Relaxed structures: TaNb5AsP5

Biaxial strain was applied to TaNb5AsP5 in the (010) plane. Positive strain is tensile. Indices refer to the conventional cell of the ordered crystal (Cm). The atoms and the rest of the lattice relaxed, so that the only stress is the imposed one.

TaNb5AsP5 (Cm), +0.75% biaxial strain in the (010) plane, relaxed in PBEsol (GPAW):
{"group": "Cm", "cell": {"a": 11.918, "b": 3.308, "c": 10.114, "beta": 106.44}, "sites": [["As", "2a", 0.0806, 0, 0.3604], ["Nb", "2a", 0.2502, 0, 0.9161], ["Nb", "2a", 0.2512, 0, 0.5871], ["Nb", "2a", 0.252, 0, 0.248], ["Nb", "2a", 0.4971, 0, 0.5061], ["Nb", "2a", 0.4983, 0, 0.1589], ["P", "2a", 0.0837, 0, 0.696], ["P", "2a", 0.0846, 0, 0.0266], ["P", "2a", 0.3307, 0.5, 0.4447], ["P", "2a", 0.3323, 0.5, 0.1086], ["P", "2a", 0.3339, 0.5, 0.779], ["Ta", "2a", 0.0011, 0.5, 0.834]]}

TaNb5AsP5 (Cm), +1.5% biaxial strain in the (010) plane, relaxed in PBEsol (GPAW):
{"group": "Cm", "cell": {"a": 12.007, "b": 3.288, "c": 10.189, "beta": 106.44}, "sites": [["As", "2a", 0.081, 0, 0.3605], ["Nb", "2a", 0.25, 0, 0.916], ["Nb", "2a", 0.2509, 0, 0.587], ["Nb", "2a", 0.2516, 0, 0.2478], ["Nb", "2a", 0.4971, 0, 0.5061], ["Nb", "2a", 0.4983, 0, 0.1588], ["P", "2a", 0.084, 0, 0.6962], ["P", "2a", 0.0849, 0, 0.0266], ["P", "2a", 0.3307, 0.5, 0.4447], ["P", "2a", 0.3323, 0.5, 0.1086], ["P", "2a", 0.3339, 0.5, 0.779], ["Ta", "2a", 0.0011, 0.5, 0.8339]]}

TaNb5AsP5 (Cm), +2.25% biaxial strain in the (010) plane, relaxed in PBEsol (GPAW):
{"group": "Cm", "cell": {"a": 12.096, "b": 3.268, "c": 10.264, "beta": 106.44}, "sites": [["As", "2a", 0.0814, 0, 0.3607], ["Nb", "2a", 0.2496, 0, 0.9159], ["Nb", "2a", 0.2505, 0, 0.5868], ["Nb", "2a", 0.2512, 0, 0.2477], ["Nb", "2a", 0.4972, 0, 0.5062], ["Nb", "2a", 0.4984, 0, 0.1588], ["P", "2a", 0.0843, 0, 0.6963], ["P", "2a", 0.0852, 0, 0.0266], ["P", "2a", 0.3307, 0.5, 0.4448], ["P", "2a", 0.3323, 0.5, 0.1085], ["P", "2a", 0.3339, 0.5, 0.779], ["Ta", "2a", 0.0012, 0.5, 0.8339]]}

TaNb5AsP5 (Cm), +2.25% biaxial strain in the (010) plane, other dimensions held, relaxed in PBEsol (GPAW):
{"group": "Cm", "cell": {"a": 12.096, "b": 3.328, "c": 10.264, "beta": 106.44}, "sites": [["As", "2a", 0.0809, 0, 0.3605], ["Nb", "2a", 0.25, 0, 0.916], ["Nb", "2a", 0.2511, 0, 0.5871], ["Nb", "2a", 0.2517, 0, 0.2477], ["Nb", "2a", 0.4971, 0, 0.5062], ["Nb", "2a", 0.4982, 0, 0.1587], ["P", "2a", 0.0838, 0, 0.6962], ["P", "2a", 0.0846, 0, 0.0264], ["P", "2a", 0.3309, 0.5, 0.4448], ["P", "2a", 0.3323, 0.5, 0.1086], ["P", "2a", 0.334, 0.5, 0.779], ["Ta", "2a", 0.001, 0.5, 0.8339]]}
